Relaxed structures: NbWS3Se

In a sheet of NbWS3Se, every W atom was replaced by Mo or Re. Each began in the structure of NbWS3Se, and the atoms and the in-plane lattice relaxed within its symmetry.

A sheet of NbMoS3Se, relaxed in PBE:
6
Lattice="-5.7379 0 0 0 -3.3132 0 0 0 16.2672" pbc="T T F"
Se -0.926 -1.657 6.496
S -3.749 0 6.645
Nb -4.68 -1.657 8.209
Mo -1.892 0 8.189
S -0.931 -1.657 9.685
S -3.739 0 9.764

A sheet of NbReS3Se, relaxed in PBE:
6
Lattice="-5.6181 0 0 0 -3.2457 0 0 0 16.254" pbc="T T F"
Se -0.915 -1.623 6.479
S -3.648 0 6.605
Nb -4.606 -1.623 8.193
Re -1.851 0 8.184
S -0.925 -1.623 9.7
S -3.64 0 9.787
